Relaxed structures: HfO2

Hydrostatic pressure was applied to HfO2. The atoms and the lattice relaxed at each pressure.

HfO2 (P21/c), at 2.5 GPa, relaxed in PBEsol (GPAW):
{"group": "P2_1/c", "cell": {"a": 5.072, "b": 5.186, "c": 5.221, "beta": 99.35}, "sites": [["Hf", "4e", 0.278, 0.0421, 0.2076], ["O", "4e", 0.077, 0.1519, 0.8317], ["O", "4e", 0.4454, 0.7405, 0.9834]]}

HfO2 (P21/c), at 5 GPa, relaxed in PBEsol (GPAW):
{"group": "P2_1/c", "cell": {"a": 5.04, "b": 5.186, "c": 5.172, "beta": 98.99}, "sites": [["Hf", "4e", 0.2781, 0.0415, 0.2081], ["O", "4e", 0.0817, 0.1434, 0.8243], ["O", "4e", 0.4442, 0.7396, 0.9852]]}

HfO2 (P21/c), at 7.5 GPa, relaxed in PBEsol (GPAW):
{"group": "P2_1/c", "cell": {"a": 5.008, "b": 5.183, "c": 5.125, "beta": 98.59}, "sites": [["Hf", "4e", 0.278, 0.041, 0.2089], ["O", "4e", 0.0857, 0.1364, 0.8181], ["O", "4e", 0.4433, 0.7389, 0.9866]]}
